Relaxed structures: AsAl2BN4

Biaxial strain was applied to AsAl2BN4 in the (001) plane. Positive strain is tensile. Indices refer to the conventional cell of the ordered crystal (Pm). The atoms and the rest of the lattice relaxed, so that the only stress is the imposed one.

AsAl2BN4 (Pm), -0.75% biaxial strain in the (001) plane, relaxed in PBE (VASP):
{"group": "Pm", "cell": {"a": 5.149, "b": 2.863, "c": 5.248, "beta": 90.28}, "sites": [["Al", "1a", 0.5537, 0, 0.5962], ["Al", "1a", 0.9651, 0, 0.307], ["As", "1b", 0.0735, 0.5, 0.8628], ["B", "1b", 0.4685, 0.5, 0.1603], ["N", "1a", 0.3305, 0, 0.2654], ["N", "1a", 0.9443, 0, 0.6689], ["N", "1b", 0.4417, 0.5, 0.8303], ["N", "1b", 0.7227, 0.5, 0.3092]]}

AsAl2BN4 (Pm), +0.75% biaxial strain in the (001) plane, relaxed in PBE (VASP):
{"group": "Pm", "cell": {"a": 5.197, "b": 2.906, "c": 5.227, "beta": 90.57}, "sites": [["Al", "1a", 0.3063, 0, 0.9642], ["Al", "1a", 0.5966, 0, 0.553], ["As", "1b", 0.8633, 0.5, 0.0761], ["B", "1b", 0.1589, 0.5, 0.4695], ["N", "1a", 0.2678, 0, 0.3309], ["N", "1a", 0.6713, 0, 0.9426], ["N", "1b", 0.306, 0.5, 0.723], ["N", "1b", 0.8297, 0.5, 0.4407]]}

AsAl2BN4 (Pm), +1.5% biaxial strain in the (001) plane, relaxed in PBE (VASP):
{"group": "Pm", "cell": {"a": 5.172, "b": 2.928, "c": 5.266, "beta": 90.71}, "sites": [["Al", "1a", 0.3061, 0, 0.9637], ["Al", "1a", 0.5969, 0, 0.5524], ["As", "1b", 0.8637, 0.5, 0.0773], ["B", "1b", 0.1581, 0.5, 0.4701], ["N", "1a", 0.2687, 0, 0.3311], ["N", "1a", 0.6726, 0, 0.942], ["N", "1b", 0.3045, 0.5, 0.7231], ["N", "1b", 0.8295, 0.5, 0.4402]]}

AsAl2BN4 (Pm), +1.5% biaxial strain in the (001) plane, other dimensions held, relaxed in PBE (VASP):
{"group": "Pm", "cell": {"a": 5.222, "b": 2.928, "c": 5.266, "beta": 90.43}, "sites": [["Al", "1a", 0.3072, 0, 0.9639], ["Al", "1a", 0.5974, 0, 0.5521], ["As", "1b", 0.8623, 0.5, 0.0766], ["B", "1b", 0.1597, 0.5, 0.47], ["N", "1a", 0.2683, 0, 0.3314], ["N", "1a", 0.6713, 0, 0.9426], ["N", "1b", 0.3046, 0.5, 0.7233], ["N", "1b", 0.8291, 0.5, 0.4401]]}
